Relaxed structures: RbLiCl2

The amount of Br in RbLiCl2 was varied, by putting it in place of one Cl atom (4-fold site) in cells of 64, 32 and 16 atoms. In each cell the atoms and the lattice relaxed.

RbLiCl2 (P4/nmm), relaxed in HSE06 (our DFT code):
{"group": "P4/nmm", "origin": 2, "cell": {"a": 4.784, "c": 9.266}, "sites": [["Cl", "2a", 0.25, 0.75, 0], ["Cl", "2c", 0.25, 0.25, 0.3359], ["Li", "2c", 0.25, 0.25, 0.0836], ["Rb", "2c", 0.25, 0.25, 0.693]]}

RbLiCl2 (P4/nmm), relaxed in WC (ABINIT):
{"group": "P4/nmm", "origin": 2, "cell": {"a": 4.741, "c": 9.145}, "sites": [["Cl", "2a", 0.25, 0.75, 0], ["Cl", "2c", 0.25, 0.25, 0.338], ["Li", "2c", 0.25, 0.25, 0.084], ["Rb", "2c", 0.25, 0.25, 0.6946]]}

RbLiCl2 (P4/nmm), relaxed in r2SCAN+rVV10+SOC (our DFT code):
{"group": "P4/nmm", "origin": 2, "cell": {"a": 4.727, "c": 9.051}, "sites": [["Cl", "2a", 0.25, 0.75, 0], ["Cl", "2c", 0.25, 0.25, 0.3401], ["Li", "2c", 0.25, 0.25, 0.0846], ["Rb", "2c", 0.25, 0.25, 0.6973]]}

RbLiCl2 (P4/nmm), relaxed in HISS (our DFT code):
{"group": "P4/nmm", "origin": 2, "cell": {"a": 4.756, "c": 9.196}, "sites": [["Cl", "2a", 0.25, 0.75, 0], ["Cl", "2c", 0.25, 0.25, 0.3364], ["Li", "2c", 0.25, 0.25, 0.0834], ["Rb", "2c", 0.25, 0.25, 0.6935]]}

Br substituting for Cl (4-fold site) in RbLiCl2 (P4/nmm), 3.12% Br, relaxed in HSE06 (our DFT code):
{"group": "I-42m", "cell": {"a": 13.573, "c": 18.548}, "sites": [["Br", "2a", 0, 0, 0], ["Cl", "2b", 0, 0, 0.5], ["Cl", "4c", 0, 0.5, 0], ["Cl", "8f", 0, 0.253, 0], ["Cl", "8g", 0, 0.25, 0.5], ["Cl", "8i", 0.1246, 0.1246, 0.3322], ["Cl", "8i", 0.1272, 0.1272, 0.8314], ["Cl", "8i", 0.2493, 0.2493, 0.5006], ["Cl", "16j", 0.1247, 0.3749, 0.168], ["Li", "8i", 0.1245, 0.1245, 0.4581], ["Li", "8i", 0.1307, 0.1307, 0.957], ["Li", "16j", 0.1242, 0.3756, 0.0419], ["Rb", "8i", 0.1246, 0.1246, 0.1537], ["Rb", "8i", 0.1255, 0.1255, 0.6533], ["Rb", "16j", 0.1238, 0.3748, 0.3462]]}

Br substituting for Cl (4-fold site) in RbLiCl2 (P4/nmm), 3.12% Br, relaxed in PBEsol (our DFT code):
{"group": "I-42m", "cell": {"a": 13.385, "c": 18.218}, "sites": [["Br", "2a", 0, 0, 0], ["Cl", "2b", 0, 0, 0.5], ["Cl", "4c", 0, 0.5, 0], ["Cl", "8f", 0, 0.2526, 0], ["Cl", "8g", 0, 0.25, 0.5], ["Cl", "8i", 0.1247, 0.1247, 0.3309], ["Cl", "8i", 0.1271, 0.1271, 0.8301], ["Cl", "8i", 0.2491, 0.2491, 0.5012], ["Cl", "16j", 0.1247, 0.375, 0.1694], ["Li", "8i", 0.1246, 0.1246, 0.458], ["Li", "8i", 0.1305, 0.1305, 0.9568], ["Li", "16j", 0.1244, 0.3756, 0.5422], ["Rb", "8i", 0.1247, 0.1247, 0.153], ["Rb", "8i", 0.1254, 0.1254, 0.6526], ["Rb", "16j", 0.1239, 0.3749, 0.3471]]}

Br substituting for Cl (4-fold site) in RbLiCl2 (P4/nmm), 3.12% Br, relaxed in r2SCAN (our DFT code):
{"group": "I-42m", "cell": {"a": 13.526, "c": 18.337}, "sites": [["Br", "2a", 0, 0, 0], ["Cl", "2b", 0, 0, 0.5], ["Cl", "4c", 0, 0.5, 0], ["Cl", "8f", 0, 0.2529, 0], ["Cl", "8g", 0, 0.25, 0.5], ["Cl", "8i", 0.1247, 0.1247, 0.3311], ["Cl", "8i", 0.1271, 0.1271, 0.8302], ["Cl", "8i", 0.2493, 0.2493, 0.5009], ["Cl", "16j", 0.1248, 0.375, 0.1692], ["Li", "8i", 0.1246, 0.1246, 0.458], ["Li", "8i", 0.1304, 0.1304, 0.9568], ["Li", "16j", 0.1243, 0.3756, 0.0422], ["Rb", "8i", 0.1248, 0.1248, 0.1525], ["Rb", "8i", 0.1254, 0.1254, 0.6519], ["Rb", "16j", 0.1239, 0.3749, 0.3478]]}

Br substituting for Cl (4-fold site) in RbLiCl2 (P4/nmm), 3.12% Br, relaxed in r2SCAN+rVV10+SOC (our DFT code):
{"group": "I-42m", "cell": {"a": 13.41, "c": 18.121}, "sites": [["Br", "2a", 0, 0, 0], ["Cl", "2b", 0, 0, 0.5], ["Cl", "4c", 0, 0.5, 0], ["Cl", "8f", 0, 0.2527, 0], ["Cl", "8g", 0, 0.25, 0.5], ["Cl", "8i", 0.1248, 0.1248, 0.3303], ["Cl", "8i", 0.127, 0.127, 0.8293], ["Cl", "8i", 0.2492, 0.2492, 0.501], ["Cl", "16j", 0.1249, 0.375, 0.1701], ["Li", "8i", 0.1246, 0.1246, 0.4578], ["Li", "8i", 0.1303, 0.1303, 0.9565], ["Li", "16j", 0.1244, 0.3756, 0.5425], ["Rb", "8i", 0.1249, 0.1249, 0.1519], ["Rb", "8i", 0.1253, 0.1253, 0.6512], ["Rb", "16j", 0.1239, 0.3749, 0.3485]]}

Br substituting for Cl (4-fold site) in RbLiCl2 (P4/nmm), 3.12% Br, relaxed in HISS (our DFT code):
{"group": "I-42m", "cell": {"a": 13.493, "c": 18.407}, "sites": [["Br", "2a", 0, 0, 0], ["Cl", "2b", 0, 0, 0.5], ["Cl", "4c", 0, 0.5, 0], ["Cl", "8f", 0, 0.2529, 0], ["Cl", "8g", 0, 0.25, 0.5], ["Cl", "8i", 0.1246, 0.1246, 0.332], ["Cl", "8i", 0.1272, 0.1272, 0.8312], ["Cl", "8i", 0.2492, 0.2492, 0.5009], ["Cl", "16j", 0.1247, 0.3749, 0.1683], ["Li", "8i", 0.1246, 0.1246, 0.4583], ["Li", "8i", 0.1306, 0.1306, 0.9571], ["Li", "16j", 0.1243, 0.3756, 0.0418], ["Rb", "8i", 0.1246, 0.1246, 0.1535], ["Rb", "8i", 0.1255, 0.1255, 0.6531], ["Rb", "16j", 0.1238, 0.3749, 0.3465]]}

Br substituting for Cl (4-fold site) in RbLiCl2 (P4/nmm), 6.25% Br, relaxed in HSE06 (our DFT code):
{"group": "I-4m2", "cell": {"a": 9.628, "c": 18.561}, "sites": [["Br", "2a", 0, 0, 0], ["Cl", "2b", 0, 0, 0.5], ["Cl", "4f", 0, 0.5, 0.5017], ["Cl", "8g", 0.2469, 0.2469, 0.5], ["Cl", "8i", 0, 0.2497, 0.6683], ["Cl", "8i", 0, 0.2537, 0.1681], ["Li", "8i", 0, 0.247, 0.5422], ["Li", "8i", 0, 0.2606, 0.0429], ["Rb", "8i", 0, 0.2483, 0.3459], ["Rb", "8i", 0, 0.2498, 0.8465]]}

Br substituting for Cl (4-fold site) in RbLiCl2 (P4/nmm), 6.25% Br, relaxed in PBEsol (our DFT code):
{"group": "I-4m2", "cell": {"a": 9.494, "c": 18.234}, "sites": [["Br", "2a", 0, 0, 0], ["Cl", "2b", 0, 0, 0.5], ["Cl", "4f", 0, 0.5, 0.5027], ["Cl", "8g", 0.2472, 0.2472, 0.5], ["Cl", "8i", 0, 0.2495, 0.6697], ["Cl", "8i", 0, 0.2537, 0.1694], ["Li", "8i", 0, 0.2474, 0.5425], ["Li", "8i", 0, 0.2603, 0.043], ["Rb", "8i", 0, 0.2483, 0.3468], ["Rb", "8i", 0, 0.2499, 0.8472]]}

Br substituting for Cl (4-fold site) in RbLiCl2 (P4/nmm), 6.25% Br, relaxed in r2SCAN (our DFT code):
{"group": "I-4m2", "cell": {"a": 9.594, "c": 18.355}, "sites": [["Br", "2a", 0, 0, 0], ["Cl", "2b", 0, 0, 0.5], ["Cl", "4f", 0, 0.5, 0.5019], ["Cl", "8g", 0.247, 0.247, 0.5], ["Cl", "8i", 0, 0.2498, 0.6694], ["Cl", "8i", 0, 0.2536, 0.1693], ["Li", "8i", 0, 0.2474, 0.5425], ["Li", "8i", 0, 0.2602, 0.0431], ["Rb", "8i", 0, 0.2483, 0.3475], ["Rb", "8i", 0, 0.25, 0.8477]]}

Br substituting for Cl (4-fold site) in RbLiCl2 (P4/nmm), 6.25% Br, relaxed in r2SCAN+rVV10+SOC (our DFT code):
{"group": "I-4m2", "cell": {"a": 9.511, "c": 18.141}, "sites": [["Br", "2a", 0, 0, 0], ["Cl", "2b", 0, 0, 0.5], ["Cl", "4f", 0, 0.5, 0.5021], ["Cl", "8g", 0.2472, 0.2472, 0.5], ["Cl", "8i", 0, 0.2498, 0.6703], ["Cl", "8i", 0, 0.2535, 0.1703], ["Li", "8i", 0, 0.2476, 0.5427], ["Li", "8i", 0, 0.26, 0.0433], ["Rb", "8i", 0, 0.2484, 0.3483], ["Rb", "8i", 0, 0.2501, 0.8483]]}

Br substituting for Cl (4-fold site) in RbLiCl2 (P4/nmm), 6.25% Br, relaxed in HISS (our DFT code):
{"group": "I-4m2", "cell": {"a": 9.572, "c": 18.421}, "sites": [["Br", "2a", 0, 0, 0], ["Cl", "2b", 0, 0, 0.5], ["Cl", "4f", 0, 0.5, 0.5022], ["Cl", "8g", 0.2469, 0.2469, 0.5], ["Cl", "8i", 0, 0.2496, 0.6686], ["Cl", "8i", 0, 0.2538, 0.1684], ["Li", "8i", 0, 0.2471, 0.5422], ["Li", "8i", 0, 0.2606, 0.0427], ["Rb", "8i", 0, 0.2482, 0.3462], ["Rb", "8i", 0, 0.2498, 0.8467]]}

Br substituting for Cl (4-fold site) in RbLiCl2 (P4/nmm), 12.5% Br, relaxed in HSE06 (our DFT code):
{"group": "I-42m", "cell": {"a": 6.849, "c": 18.586}, "sites": [["Br", "2a", 0, 0, 0], ["Cl", "2b", 0, 0, 0.5], ["Cl", "4c", 0, 0.5, 0], ["Cl", "8i", 0.2444, 0.2444, 0.6685], ["Li", "8i", 0.2413, 0.2413, 0.5433], ["Rb", "8i", 0.2462, 0.2462, 0.8459]]}

Br substituting for Cl (4-fold site) in RbLiCl2 (P4/nmm), 12.5% Br, relaxed in PBEsol (our DFT code):
{"group": "I-42m", "cell": {"a": 6.754, "c": 18.266}, "sites": [["Br", "2a", 0, 0, 0], ["Cl", "2b", 0, 0, 0.5], ["Cl", "4c", 0, 0.5, 0], ["Cl", "8i", 0.2448, 0.2448, 0.6698], ["Li", "8i", 0.2415, 0.2415, 0.5434], ["Rb", "8i", 0.2465, 0.2465, 0.8467]]}

Br substituting for Cl (4-fold site) in RbLiCl2 (P4/nmm), 12.5% Br, relaxed in r2SCAN (our DFT code):
{"group": "I-42m", "cell": {"a": 6.824, "c": 18.39}, "sites": [["Br", "2a", 0, 0, 0], ["Cl", "2b", 0, 0, 0.5], ["Cl", "4c", 0, 0.5, 0], ["Cl", "8i", 0.2447, 0.2447, 0.6696], ["Li", "8i", 0.2416, 0.2416, 0.5434], ["Rb", "8i", 0.2467, 0.2467, 0.8473]]}

Br substituting for Cl (4-fold site) in RbLiCl2 (P4/nmm), 12.5% Br, relaxed in WC (ABINIT):
{"group": "I-42m", "cell": {"a": 6.784, "c": 18.377}, "sites": [["Br", "2a", 0, 0, 0], ["Cl", "2b", 0, 0, 0.5], ["Cl", "4c", 0, 0.5, 0], ["Cl", "8i", 0.2457, 0.2457, 0.6699], ["Li", "8i", 0.2416, 0.2416, 0.5437], ["Rb", "8i", 0.2465, 0.2465, 0.8468]]}

Br substituting for Cl (4-fold site) in RbLiCl2 (P4/nmm), 12.5% Br, relaxed in r2SCAN+rVV10+SOC (our DFT code):
{"group": "I-42m", "cell": {"a": 6.766, "c": 18.178}, "sites": [["Br", "2a", 0, 0, 0], ["Cl", "2b", 0, 0, 0.5], ["Cl", "4c", 0, 0.5, 0], ["Cl", "8i", 0.2449, 0.2449, 0.6705], ["Li", "8i", 0.2417, 0.2417, 0.5436], ["Rb", "8i", 0.2469, 0.2469, 0.848]]}

Br substituting for Cl (4-fold site) in RbLiCl2 (P4/nmm), 12.5% Br, relaxed in HISS (our DFT code):
{"group": "I-42m", "cell": {"a": 6.81, "c": 18.45}, "sites": [["Br", "2a", 0, 0, 0], ["Cl", "2b", 0, 0, 0.5], ["Cl", "4c", 0, 0.5, 0], ["Cl", "8i", 0.2445, 0.2445, 0.6688], ["Li", "8i", 0.2413, 0.2413, 0.5431], ["Rb", "8i", 0.2461, 0.2461, 0.8461]]}
